Relaxed structures: MgCrO4

In MgCrO4, every Cr atom was replaced by S, Se, Mo or W. Each began in the structure of MgCrO4, and the atoms and the lattice relaxed within its symmetry.

MgSeO4 (Cmcm), held on the lattice of MgCrO4, relaxed in PBEsol (VASP):
{"group": "Cmcm", "cell": {"a": 5.474, "b": 8.33, "c": 6.361}, "sites": [["Mg", "4a", 0, 0, 0], ["O", "8f", 0, 0.2429, 0.034], ["O", "8g", 0.2468, 0.4718, 0.25], ["Se", "4c", 0, 0.3503, 0.25]]}
